Relaxed structures: Hf2VC3

Films of Hf2VC3 with (10-10) faces were cut to different thicknesses. Each has the bulk's composition, and bare surfaces. Indices refer to the conventional cell of the ordered crystal (P-3m1). On the cubic axes of the simpler crystal in which V and Hf aren't told apart, (10-10) is of the type {211}. The in-plane lattice was held at the bulk's, and all atoms relaxed.

Hf2VC3 (P-3m1), relaxed in r2SCAN (VASP):
{"group": "P-3m1", "cell": {"a": 3.174, "c": 7.727}, "sites": [["C", "1a", 0, 0, 0], ["C", "2d", "1/3", "2/3", 0.6492], ["Hf", "2d", "1/3", "2/3", 0.1757], ["V", "1b", 0, 0, 0.5]]}

Hf2VC3 (P-3m1), relaxed in PBEsol (GPAW):
{"group": "P-3m1", "cell": {"a": 3.162, "c": 7.697}, "sites": [["C", "1a", 0, 0, 0], ["C", "2d", "1/3", "2/3", 0.6479], ["Hf", "2d", "1/3", "2/3", 0.1761], ["V", "1b", 0, 0, 0.5]]}

The (10-10) surface of Hf2VC3 (P-3m1), 5.5 Å film, relaxed in r2SCAN (VASP):
12
Lattice="3.1745 0 0 0 7.7265 0 0 0 17.5518" pbc="T T F"
C 0 3.648 6.475
Hf 0 1.458 6.672
C 1.587 0.16 7.33
V 1.587 3.764 7.579
Hf 0 6.444 8.186
C 0 2.595 8.563
C 1.587 5.132 8.989
Hf 1.587 1.283 9.366
V 0 3.962 9.972
C 0 7.566 10.221
Hf 1.587 6.268 10.88
C 1.587 4.079 11.077

The (10-10) surface of Hf2VC3 (P-3m1), 5.5 Å film, relaxed in PBEsol (GPAW):
12
Lattice="3.1622 0 0 0 7.697 0 0 0 17.5518" pbc="T T F"
C 0 3.632 6.486
Hf 0 1.438 6.654
C 1.581 0.139 7.331
V 1.581 3.758 7.59
Hf 0 6.414 8.204
C 0 2.603 8.519
C 1.581 5.094 9.033
Hf 1.581 1.283 9.348
V 0 3.939 9.961
C 0 7.558 10.221
Hf 1.581 6.259 10.898
C 1.581 4.065 11.066

The (10-10) surface of Hf2VC3 (P-3m1), 8.2 Å film, relaxed in r2SCAN (VASP):
18
Lattice="3.1745 0 0 0 7.7265 0 0 0 20.2829" pbc="T T F"
Hf 0 1.222 6.483
C 0 3.381 6.78
C 1.587 0.015 7.251
V 1.587 3.848 7.742
C 0 2.643 8.222
Hf 0 6.445 8.327
Hf 1.587 1.344 9.246
C 1.587 5.104 9.218
C 0 0 10.141
V 0 3.863 10.141
Hf 1.587 6.382 11.037
C 1.587 2.623 11.065
Hf 0 1.281 11.956
C 0 5.084 12.06
V 1.587 3.879 12.541
C 1.587 7.712 13.032
C 0 4.345 13.503
Hf 0 6.504 13.8

The (10-10) surface of Hf2VC3 (P-3m1), 8.2 Å film, relaxed in PBEsol (GPAW):
18
Lattice="3.1622 0 0 0 7.697 0 0 0 20.2829" pbc="T T F"
Hf 0 1.216 6.486
C 0 3.375 6.791
C 1.581 7.691 7.257
V 1.581 3.841 7.752
C 0 2.643 8.221
Hf 0 6.408 8.336
Hf 1.581 1.328 9.234
C 1.581 5.074 9.243
C 0 0 10.141
V 0 3.848 10.141
C 1.581 2.623 11.04
Hf 1.581 6.369 11.049
Hf 0 1.289 11.947
C 0 5.054 12.062
V 1.581 3.856 12.531
C 1.581 0.006 13.026
C 0 4.322 13.492
Hf 0 6.481 13.797

The (10-10) surface of Hf2VC3 (P-3m1), 10.9 Å film, relaxed in r2SCAN (VASP):
24
Lattice="3.1745 0 0 0 7.7265 0 0 0 23.014" pbc="T T F"
Hf 0 1.235 6.46
C 0 3.402 6.779
C 1.587 0.031 7.244
V 1.587 3.84 7.744
C 0 2.636 8.205
Hf 0 6.44 8.302
Hf 1.587 1.36 9.243
C 1.587 5.092 9.223
C 0 7.714 10.074
V 0 3.928 10.251
C 1.587 2.692 11.069
Hf 1.587 6.397 11.053
C 0 5.034 11.945
Hf 0 1.33 11.961
V 1.587 3.799 12.763
C 1.587 0.012 12.94
C 0 2.634 13.791
Hf 0 6.367 13.771
Hf 1.587 1.286 14.712
C 1.587 5.09 14.808
V 0 3.887 15.27
C 0 7.695 15.77
C 1.587 4.325 16.235
Hf 1.587 6.492 16.554

The (10-10) surface of Hf2VC3 (P-3m1), 10.9 Å film, relaxed in PBEsol (GPAW):
24
Lattice="3.1622 0 0 0 7.697 0 0 0 23.014" pbc="T T F"
Hf 0 1.223 6.469
C 0 3.388 6.795
C 1.581 0.008 7.258
V 1.581 3.83 7.76
C 0 2.632 8.205
Hf 0 6.399 8.313
Hf 1.581 1.343 9.24
C 1.581 5.062 9.25
C 0 7.681 10.08
V 0 3.912 10.245
C 1.581 2.689 11.065
Hf 1.581 6.371 11.063
C 0 5.007 11.949
Hf 0 1.326 11.951
V 1.581 3.785 12.769
C 1.581 0.016 12.934
C 0 2.635 13.764
Hf 0 6.354 13.774
Hf 1.581 1.298 14.701
C 1.581 5.065 14.809
V 0 3.867 15.254
C 0 7.689 15.756
C 1.581 4.309 16.219
Hf 1.581 6.473 16.545
